Crystal record: Li2CuAlAs2 (R3m)

The starting structure is that of LiZnN (F-43m), with Zn replaced by equal parts of Cu and Al and N replaced by As in one ordered arrangement.

Method
We optimised the atoms and lattice with plane-wave PBEsol in GPAW, keeping the symmetry. For comparison we relaxed it with the machine-learned potential PET-MAD-S 1.6.

Computing times, on virtual CPUs of a shared server
Method | k-points | One run
PBEsol (GPAW) | 10×10×10 | 3.4 min on 2 CPUs
PET-MAD-S 1.6 | n/a | under 1 s on 1 CPU
One run is the wall time to compute the 6-atom cell from scratch, at fixed geometry with those k-points, plus any analysis of its bands, orbitals and charges, which differs between methods.

The density of states is a broadened average over interpolated bands, and can be 20% or more from the value at the Fermi level itself.

Structure
The crystal is trigonal (R3m). Its primitive cell in POSCAR format:
Li2CuAlAs2
1.0
-4.1319 0 0
2.0659 -3.5783 0
2.0659 1.1928 6.7925
Li Al Cu As
2 1 1 2
Direct
0.2728 0.6364 0.9093
0.2313 0.1156 0.3469
0.7622 0.8811 0.6433
0.7374 0.3687 0.1061
0.9989 0.9994 0.9983
0.9974 0.4987 0.4962

Properties
Method | Formation energy (eV/atom) | Volume per atom (Å³) | Bulk modulus (GPa) | Density of states at E_F (states/eV per atom)
PBEsol | −0.428 | 16.74 | n/a | 0.07
PET-MAD-S 1.6 | −0.558 | 17.62 | 42 | n/a

It has no band gap in PBEsol, and the states at the Fermi level are mainly Cu d and As p.

Stability
At 0 K, PET-MAD-S 1.6 finds no imaginary vibration in a supercell of 24 atoms.